Crystal record: Sn3HgSe4 (R-3m)

This crystal was derived from Pb3HgSe4 (R-3m; itself made from Pb3CdSe4 by substitution) by replacing Pb by Sn.

The geometry is from r2SCAN (our DFT code, 500 eV cutoff) under symmetry constraints. Values from PBEsol (our DFT code) and the machine-learned potential MACE-MPA-0 follow a separate relaxation.

Computing times, on virtual CPUs of a shared Intel Xeon (Granite Rapids) server
Method | k-points | One run
r2SCAN (our DFT code) | 11×11×11 | 2.6 min on 4 CPUs
r2SCAN (VASP) | 11×11×11 | not given
PBEsol (our DFT code) | 11×11×11 | 3.6 min on 2 CPUs
LAK (VASP) | 11×11×11 | not given
HSE06 (our DFT code) | 6×6×6 | 2.4 min on 8 CPUs
MACE-MPA-0 | n/a | under 1 s on 1 CPU
One run is the wall time to compute the 8-atom cell from scratch, at fixed geometry with those k-points, plus any analysis of its bands, orbitals and charges, which differs between methods.

A machine-learned potential finds that this structure, once disturbed, distorts and gains at least 15 meV per atom.

The crystal is trigonal (R-3m). Its primitive cell in JSON:
{"lattice_angstrom": [[-4.2297, 0.0, 0.0], [2.1148, -3.663, 0.0], [2.1148, 1.221, 13.5799]], "species": ["Se", "Se", "Se", "Se", "Hg", "Sn", "Sn", "Sn"], "fractional": [[0.7517, 0.8759, 0.6276], [0.2535, 0.6268, 0.8803], [0.7465, 0.3732, 0.1197], [0.2483, 0.1241, 0.3724], [0.0, 0.0, 0.0], [0.4951, 0.7475, 0.2426], [0.0, 0.5, 0.5], [0.5049, 0.2525, 0.7574]]}

Sn has 6 Se at 2.96 to 3.01 Å; Hg has 6 Se at 2.93 Å.

At 0 K, MACE-MPA-0 finds it unstable against strain.

Method | Formation energy (eV/atom) | Volume per atom (Å³)
r2SCAN | −0.336 | 26.30
PBEsol | −0.358 | 25.41
MACE-MPA-0 | −0.359 | 26.72

It has no band gap in r2SCAN.